LiNbOsGe (F-43m)

This crystal was derived from LiNbFeSn (F-43m) by replacing Fe by Os, then replacing Sn by Ge.

Structure relaxed by r2SCAN in our DFT code. Also run on that structure: RPA@r2SCAN (VASP). Relaxed separately: the hybrid HSE06 (our DFT code) and PBEsol (Quantum ESPRESSO).

Computing times, on virtual CPUs of a shared AMD EPYC server
Method | k-points | One run
r2SCAN (our DFT code) | 8×8×8 | 14 s on 1 CPU
r2SCAN (GPAW) | 8×8×8 | not given
PBEsol (Quantum ESPRESSO) | 8×8×8 | not given
SCAN (VASP) | 8×8×8 | not given
HSE06 (our DFT code) | 4×4×4 | 21 s on 1 CPU
HSE03 (VASP) | 4×4×4 | not given
RPA@r2SCAN (VASP) | n/a | not given
One run is the wall time to compute the 4-atom cell from scratch, at fixed geometry with those k-points, plus any analysis of its bands, orbitals and charges, which differs between methods. Semilocal runs correct the energies, forces and stresses of HSE06 (our DFT code) and HSE03 (VASP) for a coarse k-mesh, and a single run's time leaves them out. The RPA's time for a cell covers about twenty starts of its program, on the primitive cell and several k-meshes, which count as one run.

Spin-orbit coupling is left out of the properties listed below, though the crystal holds Os. The RPA's numerical error is about 5 meV per atom in a crystal with a clear gap and 15 in one without, or at times three times that, so it doesn't resolve smaller differences. The HSE06 k-mesh is coarse, which can put its gap about 0.05 eV off.

The crystal is cubic (F-43m). Its primitive cell in extended XYZ format, in Å:
4
Lattice="0 3.0585 3.0585 3.0585 0 3.0585 3.0585 3.0585 0" pbc="T T T"
Li 0 0 0
Os 3.059 3.059 3.059
Nb 4.588 4.588 4.588
Ge 1.529 1.529 1.529

Band gap (eV): r2SCAN gives 0.49, HSE06 gives 0.88, PBEsol gives 0.22
Formation energy (eV/atom): r2SCAN gives −0.427, HSE06 gives −0.502, PBEsol gives −0.379, RPA@r2SCAN gives −0.379
Volume per atom (Å³): r2SCAN gives 14.31, HSE06 gives 14.12, PBEsol gives 14.08
Mean static permittivity: r2SCAN gives 40.4
Bulk modulus (GPa): PBEsol gives 196
Harmonic-mean electron mass (m_e): r2SCAN gives 0.336, HSE06 gives 0.339
Harmonic-mean hole mass (m_e): r2SCAN gives 0.46, HSE06 gives 0.43
Long-wavelength refractive index: r2SCAN gives 4.69
Shear modulus (GPa): PBEsol gives 87
Debye temperature from elasticity (K): PBEsol gives 393

In r2SCAN the gap is indirect; the valence edge is mainly Os d and Nb d; the conduction edge is mainly Nb d.

At 0 K, r2SCAN finds no imaginary vibration at the zone centre.